Computed properties of Cu2ZrSiO6 (R3)

This crystal was derived from Cu2SnGeO6 (R3; itself made from MnSnO3 by substitution) by replacing Ge by Si, then replacing Sn by Zr.

PBEsol: plane-wave DFT (VASP), gave the structure
MACE-MPA-0: machine-learned potential, relaxed for itself

Computing times, on virtual CPUs of a shared server
Method | k-points | One run
PBEsol (VASP) | 8×8×8 | 2.6 min on 6 CPUs
MACE-MPA-0 | n/a | under 1 s on 1 CPU
One run is the wall time to compute the 10-atom cell from scratch, at fixed geometry with those k-points, plus any analysis of its bands, orbitals and charges, which differs between methods.

A machine-learned potential finds that this structure, once disturbed, distorts and gains at least 43 meV per atom. PBEsol often misses the gap of magnetic compounds like this one. Bulk Cu2ZrSiO6 was computed with parallel spins. At its relaxed geometry under PBEsol, one antiparallel start ends about 45 meV per magnetic atom higher, and no other order was tried.

data_Cu2ZrSiO6
_symmetry_space_group_name_H-M 'R3'
_symmetry_Int_Tables_number 146
_cell_length_a 5.093
_cell_length_b 5.093
_cell_length_c 13.255
_cell_angle_alpha 90
_cell_angle_beta 90
_cell_angle_gamma 120
loop_
_atom_site_label
_atom_site_fract_x
_atom_site_fract_y
_atom_site_fract_z
O1 0.2662 0.2894 0.2404
O2 0.3205 0.0386 0.0858
Cu1 0 0 0.6446
Cu2 0 0 0.3628
Si1 0 0 0.1516
Zr1 0 0 0.8622

Zr has 6 O at 2.03 to 2.20 Å; Cu has 6 O at 2.01 to 2.18 Å; Si has 6 O at 1.77 to 1.84 Å.

At 0 K, MACE-MPA-0 finds it unstable against strain.

Property | PBEsol | MACE-MPA-0
Formation energy (eV/atom) | −1.946 | −1.977
Spin moment per atom (μB) | 0.20 | n/a
Volume per atom (Å³) | 9.92 | 11.00

It has no band gap in PBEsol. In GPAW, PBEsol converged to another spin state.